Relaxed structures: CoSi2

The outermost plane of Si on both faces of a (110) film of CoSi2 was replaced by Ti or W. The film has 15 atoms in its cell. They relaxed, at the in-plane lattice that an earlier step gave it.

A (110) film of CoSi2, about 9 Å thick, relaxed in PBEsol (VASP):
15
Lattice="5.3106 0 0 0 3.7552 0 0 0 20.5136" pbc="T T F"
Co 2.655 1.878 6.493
Si 1.335 0 6.554
Si 3.976 0 6.554
Co 0 0 8.409
Si 1.336 1.878 8.363
Si 3.974 1.878 8.363
Si 1.351 0 10.257
Si 3.959 0 10.257
Co 2.655 1.878 10.257
Co 0 0 12.105
Si 1.336 1.878 12.15
Si 3.974 1.878 12.15
Si 1.335 0 13.959
Si 3.976 0 13.959
Co 2.655 1.878 14.02

A (110) film of CoSi2, about 9 Å thick, with Ti for the outermost Si, spin-polarized, relaxed in PBEsol (VASP):
15
Lattice="5.3106 0 0 0 3.7552 0 0 0 20.517" pbc="T T F"
Ti 1.342 0 6.319
Ti 3.969 0 6.319
Co 2.655 1.878 6.519
Co 0 0 8.354
Si 1.33 1.878 8.368
Si 3.98 1.878 8.368
Si 1.346 0 10.259
Si 3.964 0 10.259
Co 2.655 1.878 10.259
Si 1.33 1.878 12.149
Si 3.98 1.878 12.149
Co 0 0 12.163
Co 2.655 1.878 13.998
Ti 1.342 0 14.198
Ti 3.969 0 14.198

A (110) film of CoSi2, about 9 Å thick, with W for the outermost Si, spin-polarized, relaxed in PBEsol (VASP):
15
Lattice="5.3106 0 0 0 3.7552 0 0 0 20.517" pbc="T T F"
W 1.243 0 6.26
W 4.068 0 6.26
Co 2.655 1.878 6.505
Co 0 0 8.349
Si 1.348 1.878 8.351
Si 3.963 1.878 8.351
Si 1.301 0 10.259
Si 4.009 0 10.259
Co 2.655 1.878 10.259
Co 0 0 12.168
Si 1.348 1.878 12.166
Si 3.963 1.878 12.166
Co 2.655 1.878 14.012
W 1.243 0 14.257
W 4.068 0 14.257
